Trigonal CdVSb2 from first principles

This crystal was modelled from CdTiSb2 (R3m; itself made from AlSb by substitution) by replacing Ti by V.

Method
PBEsol: plane-wave DFT (VASP), gave the structure

Computing times, on virtual CPUs of a shared server
Method | k-points | One run
PBEsol (VASP) | 10×10×10 | 3.4 min on 2 CPUs
One run is the wall time to compute the 4-atom cell from scratch, at fixed geometry with those k-points, plus any analysis of its bands, orbitals and charges, which differs between methods.

A machine-learned potential finds that this structure, once disturbed, distorts and gains at least 228 meV per atom. The density of states is a broadened average over interpolated bands, and can be 20% or more from the value at the Fermi level itself. The Fermi velocity is from interpolated bands, which at times puts it 10 to 20% too low. Bulk CdVSb2 was computed with parallel spins. At its relaxed geometry under PBEsol, the lower of two antiparallel starts ends about 25 meV per magnetic atom higher, and no other order was tried.

Structure
data_CdVSb2
_symmetry_space_group_name_H-M 'R3m'
_symmetry_Int_Tables_number 160
_cell_length_a 4.433
_cell_length_b 4.433
_cell_length_c 18.511
_cell_angle_alpha 90
_cell_angle_beta 90
_cell_angle_gamma 120
loop_
_atom_site_label
_atom_site_fract_x
_atom_site_fract_y
_atom_site_fract_z
V1 0 0 0.9648
Cd1 0 0 0.5108
Sb1 0 0 0.661
Sb2 0 0 0.1134

Properties
Property | PBEsol
Formation energy (eV/atom) | 0.403
Spin moment per atom (μB) | 0.41
Volume per atom (Å³) | 26.26
Density of states at E_F (states/eV per atom) | 0.88
Mean Fermi velocity (10⁵ m/s) | 2.8

It has no band gap in PBEsol, and the states at the Fermi level are mainly V d. The machine-learned potential SevenNet-0 has no result, as it relaxes the crystal to another structure.

Stability
In PBEsol it is unstable against its elements.